Relaxed structures: SnSbTe3

One point defect at a time was put into SnSbTe3: Sb-on-Sn antisite; Te-on-Sn antisite; Sb-on-Te antisite (next to 3 Sb and 3 Sn). The perfect cell has 30 atoms. Its lattice was held, and the atoms relaxed.

SnSbTe3 (P-1), relaxed in r2SCAN+rVV10:
{"group": "P-1", "cell": {"a": 4.254, "b": 7.303, "c": 10.428, "alpha": 90.6, "beta": 90.0, "gamma": 90.0}, "sites": [["Sb", "2i", 0.2504, 0.5888, 0.1924], ["Sn", "2i", 0.2495, 0.9149, 0.8116], ["Te", "2i", 0.2501, 0.2509, 0.0007], ["Te", "2i", 0.2502, 0.5768, 0.6464], ["Te", "2i", 0.2503, 0.9242, 0.353]]}

SnSbTe3 (P-1), relaxed in rVV10:
{"group": "P-1", "cell": {"a": 4.381, "b": 7.47, "c": 10.404, "alpha": 88.43, "beta": 90.0, "gamma": 90.0}, "sites": [["Sb", "2i", 0.25, 0.4052, 0.1953], ["Sn", "2i", 0.2496, 0.0901, 0.8058], ["Te", "2i", 0.2498, 0.7495, 0.001], ["Te", "2i", 0.2498, 0.0686, 0.3622], ["Te", "2i", 0.2505, 0.4367, 0.64]]}

A neutral Sb-on-Sn antisite in SnSbTe3 (P-1), 30-atom cell, relaxed in r2SCAN+rVV10:
30
Lattice="7.3033 -4.254 0.029 -0.1499 4.254 10.4272 -7.3033 -8.5081 -0.029" pbc="T T T"
Te -1.824 -9.566 0
Te -5.466 -7.439 -0.012
Te 1.84 -7.448 0.013
Te 1.83 -3.191 0.012
Sn 0.592 -1.057 1.95
Sb 0.593 -9.564 2
Sb -3.043 -7.45 1.974
Sn 0.594 -5.321 1.958
Sb -3.031 -3.183 2.004
Sb 4.256 -3.185 2.004
Te -0.609 -7.449 3.693
Te -4.265 -5.313 3.694
Te 3.032 -5.316 3.703
Te -0.601 -3.189 3.676
Te 6.691 -3.179 3.715
Te 3.027 -1.067 3.69
Te -3.197 -7.448 6.739
Te -6.824 -5.327 6.721
Te -3.168 -3.192 6.722
Te 4.115 -3.186 6.746
Te 0.451 -1.073 6.739
Te 0.453 -5.313 6.756
Sb -4.417 -5.313 8.397
Sb 2.888 -5.32 8.42
Sb 2.876 -1.068 8.426
Sn -0.736 -7.455 8.464
Sn -0.737 -3.187 8.468
Sn -0.744 1.055 8.452
Te -1.99 -1.067 10.418
Te 5.316 -1.066 10.439

A neutral Sb-on-Sn antisite in SnSbTe3 (P-1), 30-atom cell, relaxed in rVV10:
30
Lattice="7.4702 -4.381 -0.0318 -0.24 4.381 10.4013 -7.4702 -8.762 0.0318" pbc="T T T"
Te -1.864 -9.846 0.019
Te -5.592 -7.666 0.04
Te 1.879 -7.666 -0.001
Te 1.87 -3.292 0.003
Sb 0.621 -9.851 2.013
Sb -3.089 -7.674 2.026
Sn 0.631 -5.479 2.021
Sb -3.078 -3.283 2.049
Sb 4.383 -3.279 1.996
Sn 0.625 -1.098 2.009
Te 3.18 -5.474 3.738
Te 6.879 -3.255 3.723
Te 3.163 -1.101 3.727
Te -0.594 -7.698 3.763
Te -4.322 -5.472 3.764
Te -0.605 -3.291 3.775
Te 0.361 -5.478 6.638
Te 4.061 -3.282 6.634
Te 0.353 -1.092 6.625
Te -3.411 -7.663 6.683
Te -7.096 -5.478 6.685
Te -3.404 -3.289 6.675
Sb 2.835 -1.092 8.349
Sn -0.86 -7.667 8.393
Sb -4.636 -5.477 8.385
Sb 2.842 -5.477 8.356
Sn -0.858 -3.281 8.378
Sn -0.87 1.086 8.384
Te -2.117 -1.102 10.407
Te 5.352 -1.093 10.362

A neutral Te-on-Sn antisite in SnSbTe3 (P-1), 30-atom cell, relaxed in r2SCAN+rVV10:
30
Lattice="7.3033 -4.254 0.029 -0.1499 4.254 10.4272 -7.3033 -8.5081 -0.029" pbc="T T T"
Te -1.836 -9.555 0.018
Te -5.455 -7.453 0.007
Te 1.847 -7.445 0.019
Te -1.843 -5.328 0.004
Te 5.455 -5.317 0.028
Te 1.844 -3.189 0.016
Te 0.58 -9.57 1.926
Sb -3.05 -7.451 1.997
Sn 0.597 -5.301 1.959
Sb -3.017 -3.178 1.99
Sb 4.245 -3.189 2.015
Sn 0.582 -1.084 1.963
Te -0.594 -7.45 3.703
Te -4.271 -5.307 3.702
Te 3.046 -5.314 3.707
Te -0.617 -3.203 3.703
Te 6.697 -3.171 3.721
Te 3.016 -1.071 3.707
Te -3.199 -7.451 6.731
Te -6.818 -5.33 6.723
Te 0.462 -5.316 6.739
Te -3.183 -3.204 6.704
Te 4.129 -3.183 6.747
Te 0.456 -1.047 6.727
Sb -4.424 -5.317 8.366
Sb 2.893 -5.319 8.411
Sn -0.738 -3.175 8.437
Sb 2.874 -1.069 8.415
Sn -0.73 -7.446 8.463
Sn -0.747 1.051 8.479

A neutral Te-on-Sn antisite in SnSbTe3 (P-1), 30-atom cell, relaxed in rVV10:
30
Lattice="7.4702 -4.381 -0.0318 -0.24 4.381 10.4013 -7.4702 -8.762 0.0318" pbc="T T T"
Te -1.873 -9.832 0.044
Te 1.884 -7.668 0
Te -1.882 -5.495 0.014
Te 5.583 -5.474 -0.024
Te 1.882 -3.288 0.014
Te -5.578 -7.677 0.063
Te 0.6 -9.857 1.954
Sn 0.635 -5.46 2.014
Sb -3.069 -3.277 2.028
Sb 4.376 -3.285 2.004
Sn 0.621 -1.119 2.019
Sb -3.093 -7.671 2.053
Te 3.194 -5.475 3.738
Te 6.891 -3.246 3.738
Te 3.158 -1.106 3.741
Te -0.572 -7.692 3.785
Te -4.333 -5.461 3.773
Te -0.619 -3.303 3.788
Te 0.362 -5.489 6.62
Te 4.065 -3.278 6.634
Te 0.354 -1.073 6.611
Te -3.41 -7.667 6.672
Te -7.086 -5.48 6.687
Te -3.416 -3.3 6.656
Sb 2.847 -5.476 8.348
Sn -0.861 -3.273 8.348
Sb 2.833 -1.091 8.337
Sn -0.855 -7.661 8.397
Sb -4.644 -5.48 8.352
Sn -0.873 1.078 8.406

A neutral Sb-on-Te antisite (next to 3 Sb and 3 Sn) in SnSbTe3 (P-1), 30-atom cell, relaxed in r2SCAN+rVV10:
30
Lattice="7.3033 -4.254 0.029 -0.1499 4.254 10.4272 -7.3033 -8.5081 -0.029" pbc="T T T"
Te 1.846 -3.185 0.015
Sn 0.546 -9.57 1.932
Sb -3.015 -7.49 1.918
Sn 0.609 -5.311 1.979
Sb -3.042 -3.189 2.007
Sb 4.302 -3.15 1.981
Sn 0.598 -1.065 1.995
Te -4.325 -5.303 3.618
Te -0.622 -7.444 3.655
Te 3.051 -5.335 3.7
Te -0.622 -3.203 3.694
Te 6.706 -3.173 3.713
Te 3.064 -1.06 3.691
Te -3.204 -7.43 6.725
Te 0.472 -5.322 6.746
Te -3.181 -3.198 6.725
Te -6.878 -5.276 6.759
Te 4.131 -3.191 6.755
Te 0.439 -1.108 6.799
Sb 2.898 -5.32 8.432
Sb 2.894 -1.07 8.448
Sn -0.78 -7.4 8.474
Sb -4.37 -5.31 8.465
Sn -0.769 -3.251 8.496
Sn -0.74 1.07 8.463
Sb -1.98 -5.323 10.404
Te -5.633 -3.197 10.4
Te 1.687 -3.185 10.427
Te -1.965 -1.069 10.406
Te 5.337 -1.057 10.441

A neutral Sb-on-Te antisite (next to 3 Sb and 3 Sn) in SnSbTe3 (P-1), 30-atom cell, relaxed in rVV10:
30
Lattice="7.4702 -4.381 -0.0318 -0.24 4.381 10.4013 -7.4702 -8.762 0.0318" pbc="T T T"
Te 1.891 -3.276 0.012
Sn 0.575 -9.865 2
Sb -3.06 -7.713 1.984
Sn 0.646 -5.472 2.035
Sb -3.084 -3.293 2.033
Sb 4.425 -3.251 1.992
Sn 0.626 -1.093 2.052
Te -4.363 -5.46 3.72
Te 3.195 -5.493 3.732
Te 3.193 -1.096 3.728
Te -0.615 -7.673 3.76
Te -0.623 -3.302 3.777
Te 6.882 -3.267 3.769
Te 0.387 -5.475 6.629
Te 4.072 -3.282 6.643
Te -3.424 -7.651 6.658
Te -7.142 -5.428 6.679
Te -3.409 -3.289 6.651
Te 0.339 -1.144 6.682
Sn -0.898 -7.617 8.388
Sb -4.581 -5.462 8.425
Sb 2.855 -5.476 8.371
Sn -0.896 -3.357 8.403
Sb 2.845 -1.099 8.375
Sn -0.861 1.106 8.386
Sb -2.123 -5.475 10.383
Te -5.842 -3.292 10.419
Te 1.632 -3.283 10.381
Te -2.093 -1.101 10.394
Te 5.372 -1.089 10.363
